Crystal record: Mn2FeGe3 (Cmmm)

Mn2FeGe3 was modelled from Mn2FeSn3 (Cmmm) by replacing Sn by Ge.

Structure relaxed by PBEsol in the program VASP. Relaxed separately: the hybrid HSE06 (our DFT code) and the machine-learned potential PET-OMat-S.

Computing times, on virtual CPUs of a shared AMD EPYC server
Method | k-points | One run
PBEsol (VASP) | 9×9×9 | not given
r2SCAN (our DFT code) | 9×9×9 | 1.7 min on 1 CPU
HSE06 (our DFT code) | 7×7×7 | 64 s on 8 CPUs
PET-OMat-S | n/a | under 1 s on 1 CPU
PBEsol+DMFT (w2dynamics) | 10×10×10 | not given
One run is the wall time to compute the 6-atom cell from scratch, at fixed geometry with those k-points, plus any analysis of its bands, orbitals and charges, which differs between methods. DMFT's k-points and times are for primitive cells, which can have fewer atoms, and one run covers its bands and all the iterations of its loop.

The formation energy's elemental references include antiferromagnetic fcc Mn. The anisotropy is the energy with the spins across an axis, as a mean over such directions, less that with them along it. Here that axis is the orthorhombic axis of 8.54 Å. It is the spin-orbit part alone, with no dipolar or shape energy, for a perfectly ordered crystal at 0 K, from the magnetic force theorem on a finer k-mesh than the one listed (in the first method, 15×15×16). In tests on 17 metals, PBEsol gave the measured sign for 16, but came within a factor of two for only 10. HSE06 tends to make a metal's bands too wide and its moments too large, so a GGA is often nearer to measurement. Bulk Mn2FeGe3 was computed with parallel spins. At its relaxed geometry under PBEsol, the lower of two antiparallel starts ends within 15 meV per magnetic atom, so the true order is left open.

The crystal is orthorhombic (Cmmm). Its primitive cell in extended XYZ format, in Å:
6
Lattice="2.5072 -4.2691 0 2.5072 4.2691 0 0 0 3.9993" pbc="T T T"
Mn 1.254 2.135 0
Mn 1.254 -2.135 0
Fe 0 0 0
Ge 2.507 0 0
Ge 2.507 -2.842 2
Ge 2.507 2.842 2

Property | Method and value
Formation energy (eV/atom) | PBEsol gives −0.207, PET-OMat-S gives −0.178
Spin moment per atom (μB) | PBEsol gives 0.85, HSE06 gives 1.63
Volume per atom (Å³) | PBEsol gives 14.27, PET-OMat-S gives 14.87
Magnetocrystalline anisotropy (positive for an easy axis), in meV/atom | PBEsol gives −0.046

It has no band gap in PBEsol, and the states at the Fermi level are mainly Mn d and Fe d. It has none in HSE06 either. Dynamical mean-field theory (PBEsol+DMFT in w2dynamics; U = 6.6 eV and J = 0.82 eV on Fe d; U = 6 eV and J = 0.76 eV on Mn d) describes the paramagnet at 600 K. Such results depend on U and J. The paramagnet is a bad metal, in which d electrons of Mn scatter too strongly to form quasiparticles, so it has no mass enhancement. It has unscreened d moments of up to 1.7 μB.

At 0 K, PBEsol in our DFT code finds no imaginary vibration at the zone centre.